Relaxed structures: MgHgS2

Films of MgHgS2 with (11-20) faces were cut to different thicknesses. Each has the bulk's composition, and bare surfaces. Indices refer to the conventional cell of the ordered crystal (R3m). On the cubic axes of the simpler crystal in which Mg and Hg aren't told apart, (11-20) is of the type {110}. The in-plane lattice was held at the bulk's, and all atoms relaxed.

The (11-20) surface of MgHgS2 (R3m), 4.1 Å film, relaxed in LDA (VASP):
8
Lattice="6.9363 -0.0001 0 -2.38 6.6229 0 0 0 15.031" pbc="T T F"
S 4.998 1.236 6.493
S 1.02 3.731 6.493
Mg 1.819 5.795 7.428
Hg 0.136 0.828 7.516
Hg -1.054 4.139 7.515
Mg 3.009 2.484 7.604
S 2.21 0.42 8.538
S 3.808 4.547 8.538

The (11-20) surface of MgHgS2 (R3m), 6.1 Å film, relaxed in LDA (VASP):
12
Lattice="6.9363 -0.0001 0 -2.38 6.6229 0 0 0 17.0621" pbc="T T F"
S 5.675 0.788 6.293
S 1.216 4.246 6.451
Hg -0.888 3.123 6.856
Mg 1.145 6.571 6.861
Hg 6.585 0.072 8.531
S 2.143 0.96 8.531
Mg 2.175 3.417 8.531
S 4.468 4.177 8.531
Hg -0.888 3.123 10.206
Mg 1.145 6.571 10.201
S 1.216 4.246 10.611
S 5.675 0.788 10.769

The (11-20) surface of MgHgS2 (R3m), 8.1 Å film, relaxed in LDA (VASP):
16
Lattice="6.9363 -0.0001 0 -2.38 6.6229 0 0 0 19.0931" pbc="T T F"
S 5.685 0.87 6.203
S 1.161 4.194 6.44
Hg -0.972 3.163 7.041
Mg 1.3 6.487 6.995
Hg 6.839 0.04 8.227
Mg 2.166 3.337 8.433
S 2.272 0.904 8.617
S 4.431 4.185 8.679
S 5.621 0.874 10.414
S 1.082 4.215 10.476
Mg 3.356 0.026 10.66
Hg 5.649 3.352 10.866
Mg 2.49 3.176 12.098
Hg -2.162 6.474 12.052
S 2.351 0.882 12.653
S 4.495 4.181 12.89
